Computed properties of Rb2HOCl (P21/m)

This crystal was derived from Rb2HOBr (P21/m) by replacing Br by Cl.

Our DFT code relaxed the cell in r2SCAN, with our DFT code's soft PAW datasets, plane waves to 500 eV, Gaussian smearing of 0.02 eV. A copy was also relaxed with the hybrid HSE06 (VASP) and PBEsol (our DFT code).

Computing times, on virtual CPUs of a shared AMD EPYC server
Method | k-points | One run
r2SCAN (our DFT code) | 4×5×3 | 34 s on 1 CPU
PBEsol (our DFT code) | 4×5×3 | 18 s on 1 CPU
r2SCAN+D3(BJ)-ATM (our DFT code) | 4×5×3 | 15 s on 1 CPU
HSEsol (VASP) | 3×4×2 | not given
HSE06 (VASP) | 3×4×2 | not given
One run is the wall time to compute the 10-atom cell from scratch, at fixed geometry with those k-points, plus any analysis of its bands, orbitals and charges, which differs between methods. Semilocal runs correct the energies, forces and stresses of HSEsol (VASP) and HSE06 (VASP) for a coarse k-mesh, and a single run's time leaves them out.

The HSE06 k-mesh is coarse, which can put its gap about 0.05 eV off.

data_Rb2HOCl
_symmetry_space_group_name_H-M 'P21/m'
_symmetry_Int_Tables_number 11
_cell_length_a 6.633
_cell_length_b 4.448
_cell_length_c 8.603
_cell_angle_alpha 90
_cell_angle_beta 107.67
_cell_angle_gamma 90
loop_
_atom_site_label
_atom_site_fract_x
_atom_site_fract_y
_atom_site_fract_z
H1 0.3506 0.25 0.2144
O1 0.1982 0.25 0.1732
Cl1 0.3186 0.25 0.6963
Rb1 0.2131 0.75 0.3922
Rb2 0.7753 0.25 0.0408

Band gap (eV): r2SCAN gives 4.21, HSE06 gives 5.12, PBEsol gives 3.60
Formation energy (eV/atom): r2SCAN gives −1.730, HSE06 gives −1.615, PBEsol gives −1.597
Volume per atom (Å³): r2SCAN gives 24.18, HSE06 gives 24.99, PBEsol gives 23.53
Mean static permittivity: r2SCAN gives 6.0, PBEsol gives 7.0
Harmonic-mean electron mass (m_e): r2SCAN gives 0.436, HSE06 gives 0.438, PBEsol gives 0.417

In r2SCAN the gap is nearly direct; the valence edge is mainly O p; the conduction edge is mainly Rb s. LDA in the program VASP disagrees on the volume per atom, giving 21.66 Å³.

At 0 K, r2SCAN finds no imaginary vibration at the zone centre, though PBEsol finds almost no stiffness against one strain.